Relaxed structures: BiSb

Biaxial strain was applied to BiSb in the (11-20) plane. Positive strain is tensile. The atoms and the rest of the lattice relaxed, so that the only stress is the imposed one.

BiSb (R3m), +1.5% biaxial strain in the (11-20) plane, relaxed in PBEsol (VASP):
{"group": "Cm", "cell": {"a": 7.795, "b": 4.389, "c": 4.643, "beta": 124.03}, "sites": [["Bi", "2a", 0.2329, 0, 0.7041], ["Sb", "2a", 0.2671, 0.5, 0.2959]]}

BiSb (R3m), +3% biaxial strain in the (11-20) plane, relaxed in PBEsol (VASP):
{"group": "Cm", "cell": {"a": 7.91, "b": 4.353, "c": 4.712, "beta": 124.03}, "sites": [["Bi", "2a", 0.2302, 0, 0.7005], ["Sb", "2a", 0.2698, 0.5, 0.2995]]}

BiSb (R3m), +4.5% biaxial strain in the (11-20) plane, relaxed in PBEsol (VASP):
{"group": "Cm", "cell": {"a": 8.025, "b": 4.318, "c": 4.78, "beta": 124.03}, "sites": [["Bi", "2a", 0.2276, 0, 0.6968], ["Sb", "2a", 0.2724, 0.5, 0.3032]]}

BiSb (R3m), +4.5% biaxial strain in the (11-20) plane, other dimensions held, relaxed in PBEsol (VASP):
{"group": "Cm", "cell": {"a": 8.025, "b": 4.434, "c": 4.78, "beta": 124.03}, "sites": [["Bi", "2a", 0.2285, 0, 0.6943], ["Sb", "2a", 0.2715, 0.5, 0.3057]]}
